Relaxed structures: Rh7Pt2

Films of Rh7Pt2 with (0001) faces were cut to different thicknesses. Each has the bulk's composition, and bare surfaces. Indices refer to the conventional cell of the ordered crystal (P-31m). On the cubic axes of the simpler crystal in which Rh and Pt aren't told apart, (0001) is of the type {111}. The in-plane lattice was held at the bulk's, and all atoms relaxed.

Rh7Pt2 (P-31m), relaxed in PBEsol (Quantum ESPRESSO):
{"group": "P-31m", "cell": {"a": 4.668, "c": 6.609}, "sites": [["Pt", "2c", "1/3", "2/3", 0], ["Rh", "1a", 0, 0, 0], ["Rh", "6k", 0, 0.3316, 0.3376]]}

The (0001) surface of Rh7Pt2 (P-31m), 6.6 Å film, relaxed in r2SCAN (VASP):
9
Lattice="4.6977 0 0 -2.3488 4.0683 0 0 0 17.4639" pbc="T T F"
Rh 1.541 0 6.557
Rh -0.77 1.334 6.557
Rh 1.578 2.734 6.557
Rh 0 0 8.732
Pt 2.349 1.356 8.732
Pt 0 2.712 8.732
Rh 3.157 0 10.907
Rh 0.77 1.334 10.907
Rh -1.578 2.734 10.907

The (0001) surface of Rh7Pt2 (P-31m), 6.6 Å film, relaxed in PBEsol (Quantum ESPRESSO):
9
Lattice="4.6682 0 0 -2.3341 4.0428 0 0 0 17.4639" pbc="T T F"
Rh 1.536 0 6.57
Rh -0.768 1.33 6.57
Rh 1.566 2.713 6.57
Rh 0 0 8.732
Pt 2.334 1.348 8.732
Pt 0 2.695 8.732
Rh 3.132 0 10.893
Rh 0.768 1.33 10.893
Rh -1.566 2.713 10.893

The (0001) surface of Rh7Pt2 (P-31m), 13.2 Å film, relaxed in r2SCAN (VASP):
18
Lattice="4.6977 0 0 -2.3488 4.0683 0 0 0 24.0731" pbc="T T F"
Rh 1.55 0 6.532
Rh -0.775 1.342 6.532
Rh 1.574 2.726 6.532
Rh 0 0 8.712
Pt 2.349 1.356 8.738
Pt 0 2.712 8.738
Rh 3.148 0 10.951
Rh 0.775 1.342 10.951
Rh -1.574 2.727 10.951
Rh 1.549 0 13.122
Rh -0.775 1.342 13.122
Rh 1.574 2.727 13.122
Pt 2.349 1.356 15.335
Pt 0 2.712 15.335
Rh 0 0 15.361
Rh 3.148 0 17.541
Rh 0.775 1.342 17.541
Rh -1.574 2.726 17.541

The (0001) surface of Rh7Pt2 (P-31m), 13.2 Å film, relaxed in PBEsol (Quantum ESPRESSO):
18
Lattice="4.6682 0 0 -2.3341 4.0428 0 0 0 24.0731" pbc="T T F"
Rh 1.544 0 6.563
Rh -0.772 1.337 6.563
Rh 1.562 2.706 6.563
Rh 0 0 8.734
Pt 2.334 1.348 8.755
Pt 0 2.695 8.755
Rh 3.126 0 10.956
Rh 0.771 1.336 10.956
Rh -1.563 2.707 10.956
Rh 1.543 0 13.117
Rh -0.771 1.336 13.117
Rh 1.563 2.707 13.117
Rh 0 0 15.339
Pt 2.334 1.348 15.319
Pt 0 2.695 15.319
Rh 3.124 0 17.51
Rh 0.772 1.337 17.51
Rh -1.562 2.706 17.51

The (0001) surface of Rh7Pt2 (P-31m), 19.8 Å film, relaxed in r2SCAN (VASP):
27
Lattice="4.6977 0 0 -2.3488 4.0683 0 0 0 30.6823" pbc="T T F"
Rh 1.552 0 6.517
Rh -0.776 1.344 6.517
Rh 1.573 2.725 6.517
Rh 0 0 8.696
Pt 2.349 1.356 8.725
Pt 0 2.712 8.725
Rh 3.148 0 10.937
Rh 0.775 1.342 10.937
Rh -1.574 2.727 10.937
Rh 1.554 0 13.1
Rh -0.777 1.346 13.1
Rh 1.572 2.723 13.1
Rh 0 0 15.341
Pt 2.349 1.356 15.341
Pt 0 2.712 15.341
Rh 3.144 0 17.582
Rh 0.777 1.346 17.582
Rh -1.572 2.723 17.582
Rh 1.549 0 19.745
Rh -0.775 1.342 19.745
Rh 1.574 2.727 19.745
Rh 0 0 21.986
Pt 2.349 1.356 21.957
Pt 0 2.712 21.957
Rh 3.146 0 24.165
Rh 0.776 1.344 24.165
Rh -1.573 2.725 24.165

The (0001) surface of Rh7Pt2 (P-31m), 19.8 Å film, relaxed in PBEsol (Quantum ESPRESSO):
27
Lattice="4.6682 0 0 -2.3341 4.0428 0 0 0 30.6823" pbc="T T F"
Rh 1.544 0 6.566
Rh -0.772 1.337 6.566
Rh 1.562 2.705 6.566
Rh 0 0 8.737
Pt 2.334 1.348 8.756
Pt 0 2.695 8.756
Rh 3.125 0 10.958
Rh 0.771 1.336 10.958
Rh -1.563 2.707 10.958
Rh 1.546 0 13.112
Rh -0.773 1.339 13.112
Rh 1.561 2.704 13.112
Rh 0 0 15.341
Pt 2.334 1.348 15.341
Pt 0 2.695 15.341
Rh 3.122 0 17.57
Rh 0.773 1.339 17.57
Rh -1.561 2.704 17.57
Rh 1.543 0 19.724
Rh -0.771 1.336 19.724
Rh 1.563 2.707 19.724
Rh 0 0 21.946
Pt 2.334 1.348 21.926
Pt 0 2.695 21.926
Rh 3.124 0 24.116
Rh 0.772 1.337 24.116
Rh -1.562 2.705 24.116
